Trigonal BaCdCu2P2 from first principles

This crystal was derived from BaMgCu2P2 (P-3m1) by replacing Mg by Cd.

How was it computed?
We optimised the atoms and lattice with plane-wave r2SCAN in VASP, keeping the symmetry. We then ran the hybrid HSE06 (VASP) on the result. For comparison we relaxed it with PBEsol (VASP) and the machine-learned potential SevenNet-0.

Computing times, on virtual CPUs of a shared AMD EPYC server
Method | k-points | One run
r2SCAN (VASP) | 10×10×5 | not given
r2SCAN (GPAW) | 10×10×5 | 3.1 min on 8 CPUs
PBEsol (VASP) | 10×10×5 | not given
rSCAN (VASP) | 10×10×5 | not given
OFR2 (VASP) | 10×10×5 | not given
HSE06 (VASP) | 8×8×4 | not given
HSE03 (VASP) | 8×8×4 | not given
SevenNet-0 | n/a | under 1 s on 1 CPU
One run is the wall time to compute the 6-atom cell from scratch, at fixed geometry with those k-points, plus any analysis of its bands, orbitals and charges, which differs between methods. HSE06 (VASP) takes its exact exchange from every second k-point along each axis. HSE03 (VASP) takes its exact exchange from every second k-point along each axis.

The formation energy's elemental references include orthorhombic P. HSE06 tends to make a metal's bands too wide and its moments too large, so a GGA is often nearer to measurement. The density of states is a broadened average over interpolated bands, and can be 20% or more from the value at the Fermi level itself.

Where are the atoms?
{"space_group": "P-3m1 (No. 164)", "abc_angstrom": [4.096, 4.096, 8.034], "angles": [90, 90, 120], "sites": [["Cd", "1b", 0, 0, 0.5], ["P", "2d", 0.6667, 0.3333, 0.2757], ["Cu", "2d", 0.3333, 0.6667, 0.3138], ["Ba", "1a", 0, 0, 0]]}

What does the calculation predict?
Formation energy (eV/atom): r2SCAN gives −0.485, PBEsol gives −0.429, SevenNet-0 gives −0.399
Volume per atom (Å³): r2SCAN gives 19.45, PBEsol gives 18.73, SevenNet-0 gives 19.85
Density of states at E_F (states/eV per atom): r2SCAN gives 0.12, HSE06 gives 0.04, PBEsol gives 0.14

It has no band gap in r2SCAN, and the states at the Fermi level are mainly Cu d and P p. It has none in HSE06 or HSE03 either.

What is known of its stability?
At 0 K, SevenNet-0 finds almost no stiffness against one strain.